Relaxed structures: Ga2Al4As3Sb3

Biaxial strain was applied to Ga2Al4As3Sb3 in the (100) plane. Positive strain is tensile. Indices refer to the conventional cell of the ordered crystal (Cm). The atoms and the rest of the lattice relaxed, so that the only stress is the imposed one.

Ga2Al4As3Sb3 (Cm), -1.5% biaxial strain in the (100) plane, relaxed in PBEsol (VASP):
{"group": "Cm", "cell": {"a": 18.372, "b": 4.124, "c": 8.26, "beta": 102.95}, "sites": [["Al", "2a", 0.1581, 0.5, 0.8484], ["Al", "2a", 0.1738, 0.5, 0.3206], ["Al", "2a", 0.3266, 0, 0.6518], ["Al", "2a", 0.3404, 0, 0.1771], ["As", "2a", 0.0801, 0.5, 0.053], ["As", "2a", 0.2523, 0, 0.3633], ["As", "2a", 0.4172, 0.5, 0.2089], ["Ga", "2a", 0.0014, 0, 0.0148], ["Ga", "2a", 0.4986, 0.5, 0.4858], ["Sb", "2a", 0.0864, 0.5, 0.5351], ["Sb", "2a", 0.2479, 0, 0.8827], ["Sb", "2a", 0.4173, 0.5, 0.7085]]}

Ga2Al4As3Sb3 (Cm), -0.75% biaxial strain in the (100) plane, relaxed in PBEsol (VASP):
{"group": "Cm", "cell": {"a": 18.255, "b": 4.155, "c": 8.323, "beta": 103.14}, "sites": [["Al", "2a", 0.1581, 0.5, 0.8483], ["Al", "2a", 0.1738, 0.5, 0.3207], ["Al", "2a", 0.3266, 0, 0.6518], ["Al", "2a", 0.3403, 0, 0.1772], ["As", "2a", 0.0801, 0.5, 0.0527], ["As", "2a", 0.2523, 0, 0.3636], ["As", "2a", 0.4171, 0.5, 0.209], ["Ga", "2a", 0.0014, 0, 0.0149], ["Ga", "2a", 0.4987, 0.5, 0.4856], ["Sb", "2a", 0.0865, 0.5, 0.5353], ["Sb", "2a", 0.248, 0, 0.8826], ["Sb", "2a", 0.4173, 0.5, 0.7083]]}

Ga2Al4As3Sb3 (Cm), +0.75% biaxial strain in the (100) plane, relaxed in PBEsol (VASP):
{"group": "Cm", "cell": {"a": 18.014, "b": 4.218, "c": 8.448, "beta": 103.53}, "sites": [["Al", "2a", 0.1598, 0.5, 0.8223], ["Al", "2a", 0.1734, 0.5, 0.3484], ["Al", "2a", 0.3263, 0, 0.6794], ["Al", "2a", 0.3417, 0, 0.1517], ["As", "2a", 0.0832, 0, 0.7907], ["As", "2a", 0.2479, 0.5, 0.636], ["As", "2a", 0.42, 0, 0.948], ["Ga", "2a", 0.001, 0, 0.5144], ["Ga", "2a", 0.4989, 0.5, 0.9851], ["Sb", "2a", 0.0827, 0, 0.2922], ["Sb", "2a", 0.2519, 0.5, 0.1176], ["Sb", "2a", 0.4132, 0, 0.4641]]}

Ga2Al4As3Sb3 (Cm), +1.5% biaxial strain in the (100) plane, relaxed in PBEsol (VASP):
{"group": "Cm", "cell": {"a": 17.891, "b": 4.249, "c": 8.511, "beta": 103.73}, "sites": [["Al", "2a", 0.1584, 0.5, 0.8483], ["Al", "2a", 0.1737, 0.5, 0.3206], ["Al", "2a", 0.3266, 0, 0.6514], ["Al", "2a", 0.3401, 0, 0.1779], ["As", "2a", 0.08, 0.5, 0.0517], ["As", "2a", 0.252, 0, 0.3643], ["As", "2a", 0.4167, 0.5, 0.2094], ["Ga", "2a", 0.001, 0, 0.0149], ["Ga", "2a", 0.4991, 0.5, 0.4855], ["Sb", "2a", 0.087, 0.5, 0.5361], ["Sb", "2a", 0.2482, 0, 0.8822], ["Sb", "2a", 0.4173, 0.5, 0.7076]]}

Ga2Al4As3Sb3 (Cm), +1.5% biaxial strain in the (100) plane, other dimensions held, relaxed in PBEsol (VASP):
{"group": "Cm", "cell": {"a": 18.15, "b": 4.249, "c": 8.511, "beta": 103.53}, "sites": [["Al", "2a", 0.1586, 0.5, 0.8479], ["Al", "2a", 0.1735, 0.5, 0.3209], ["Al", "2a", 0.3268, 0, 0.6518], ["Al", "2a", 0.3399, 0, 0.1777], ["As", "2a", 0.0804, 0.5, 0.0517], ["As", "2a", 0.2521, 0, 0.3645], ["As", "2a", 0.4169, 0.5, 0.2094], ["Ga", "2a", 0.0012, 0, 0.0149], ["Ga", "2a", 0.4988, 0.5, 0.4856], ["Sb", "2a", 0.0865, 0.5, 0.5358], ["Sb", "2a", 0.2481, 0, 0.8822], ["Sb", "2a", 0.4172, 0.5, 0.7077]]}
